Relaxed structures: Ti4InSiC2

In Ti4InSiC2, one C atom in 8 was replaced by B or Ge. All runs used one cell of 32 atoms, in which the atoms and the lattice relaxed.

B substituting for C in Ti4InSiC2 (P-6m2), 1 in 8, relaxed in r2SCAN:
{"group": "P3m1", "cell": {"a": 6.21, "c": 13.474}, "sites": [["B", "1a", 0, 0, 0.2629], ["C", "1a", 0, 0, 0.7369], ["C", "3d", 0.0002, 0.5001, 0.7371], ["C", "3d", 0.0004, 0.5002, 0.2631], ["In", "1c", "2/3", "1/3", 0.998], ["In", "3d", 0.167, 0.334, 0.9996], ["Si", "1b", "1/3", "2/3", 0.5009], ["Si", "3d", 0.3366, 0.1683, 0.5003], ["Ti", "1b", "1/3", "2/3", 0.1816], ["Ti", "1b", "1/3", "2/3", 0.8187], ["Ti", "1c", "2/3", "1/3", 0.3499], ["Ti", "1c", "2/3", "1/3", 0.6508], ["Ti", "3d", 0.1666, 0.3333, 0.6498], ["Ti", "3d", 0.1692, 0.3383, 0.3519], ["Ti", "3d", 0.3331, 0.1665, 0.8188], ["Ti", "3d", 0.34, 0.17, 0.1795]]}

B substituting for C in Ti4InSiC2 (P-6m2), 1 in 8, relaxed in PBEsol:
{"group": "P3m1", "cell": {"a": 6.158, "c": 13.393}, "sites": [["B", "1a", 0, 0, 0.2626], ["C", "1a", 0, 0, 0.7372], ["C", "3d", 0.0001, 0.5001, 0.7373], ["C", "3d", 0.0003, 0.5002, 0.263], ["In", "1c", "2/3", "1/3", 0.9979], ["In", "3d", 0.167, 0.334, 0.9996], ["Si", "1b", "1/3", "2/3", 0.5009], ["Si", "3d", 0.3355, 0.1678, 0.5003], ["Ti", "1b", "1/3", "2/3", 0.1812], ["Ti", "1b", "1/3", "2/3", 0.8191], ["Ti", "1c", "2/3", "1/3", 0.3496], ["Ti", "1c", "2/3", "1/3", 0.651], ["Ti", "3d", 0.1666, 0.3332, 0.6503], ["Ti", "3d", 0.1694, 0.3387, 0.3516], ["Ti", "3d", 0.3331, 0.1666, 0.8193], ["Ti", "3d", 0.3405, 0.1702, 0.1789]]}

Ge substituting for C in Ti4InSiC2 (P-6m2), 1 in 8, relaxed in r2SCAN:
{"group": "P3m1", "cell": {"a": 6.294, "c": 13.506}, "sites": [["C", "1a", 0, 0, 0.736], ["C", "3d", 0.0009, 0.5004, 0.7371], ["C", "3d", 0.0017, 0.5008, 0.2647], ["Ge", "1a", 0, 0, 0.2594], ["In", "1c", "2/3", "1/3", 0.9891], ["In", "3d", 0.1677, 0.3354, 0.9989], ["Si", "1b", "1/3", "2/3", 0.5061], ["Si", "3d", 0.3464, 0.1732, 0.5021], ["Ti", "1b", "1/3", "2/3", 0.1831], ["Ti", "1b", "1/3", "2/3", 0.8176], ["Ti", "1c", "2/3", "1/3", 0.3505], ["Ti", "1c", "2/3", "1/3", 0.6525], ["Ti", "3d", 0.1663, 0.3326, 0.6497], ["Ti", "3d", 0.1786, 0.3573, 0.3587], ["Ti", "3d", 0.3316, 0.1658, 0.8176], ["Ti", "3d", 0.3716, 0.1858, 0.1731]]}

Ge substituting for C in Ti4InSiC2 (P-6m2), 1 in 8, relaxed in PBEsol:
{"group": "P3m1", "cell": {"a": 6.235, "c": 13.44}, "sites": [["C", "1a", 0, 0, 0.7365], ["C", "3d", 0.0007, 0.5003, 0.7372], ["C", "3d", 0.0013, 0.5007, 0.2648], ["Ge", "1a", 0, 0, 0.2585], ["In", "1c", "2/3", "1/3", 0.9886], ["In", "3d", 0.1676, 0.3352, 0.9989], ["Si", "1b", "1/3", "2/3", 0.5064], ["Si", "3d", 0.3425, 0.1712, 0.5021], ["Ti", "1b", "1/3", "2/3", 0.1827], ["Ti", "1b", "1/3", "2/3", 0.818], ["Ti", "1c", "2/3", "1/3", 0.3507], ["Ti", "1c", "2/3", "1/3", 0.6524], ["Ti", "3d", 0.1663, 0.3326, 0.6503], ["Ti", "3d", 0.1787, 0.3573, 0.3585], ["Ti", "3d", 0.3318, 0.1659, 0.8179], ["Ti", "3d", 0.3727, 0.1863, 0.1723]]}
